Computed properties of As4SeS (Pc)

As4SeS was derived from Bi4SeS (Pc; itself made from Bi2Se by substitution) by replacing Bi by As.

How was it computed?
The geometry is from PBEsol (VASP, 450 eV cutoff) under symmetry constraints.

Computing times, on virtual CPUs of a shared Intel Xeon server
Method | k-points | One run
PBEsol (VASP) | 5×3×9 | 2.9 min on 1 CPU
r2SCAN (VASP) | 5×3×9 | 3.9 min on 2 CPUs
One run is the wall time to compute the 12-atom cell from scratch, at fixed geometry with those k-points, plus any analysis of its bands, orbitals and charges, which differs between methods.

A machine-learned potential finds that this structure, once disturbed, distorts and gains at least 68 meV per atom. The formation energy's elemental references include the S8 molecule. The density of states is a broadened average over interpolated bands, and can be 20% or more from the value at the Fermi level itself.

Where are the atoms?
The crystal is monoclinic (Pc). Its primitive cell in POSCAR format:
As4SeS
1.0
6.2739 0 0.2821
0 10.5377 0
-0.7986 0 3.7822
S Se As
2 2 8
Direct
0.6612 0.1348 0.8322
0.6612 0.8652 0.3322
0.3408 0.6324 0.6736
0.3408 0.3676 0.1736
0.0123 0.1305 0.5409
0.9825 0.635 0.961
0.9825 0.365 0.461
0.0123 0.8695 0.0409
0.3011 0.14 0.0848
0.7021 0.6534 0.4076
0.7021 0.3466 0.9076
0.3011 0.86 0.5848

What does the calculation predict?
Method | Formation energy (eV/atom) | Volume per atom (Å³) | Density of states within 0.4 eV of E_F (states/eV per atom)
PBEsol | 0.065 | 21.04 | 0.35

It has no band gap in PBEsol. Local-orbital PBEsol in the program CP2K has no result, as it relaxes the crystal to another structure. The machine-learned potential MACE-MPA-0 has no result, as it relaxes the crystal to another structure.

What is known of its stability?
In PBEsol it is unstable against its elements.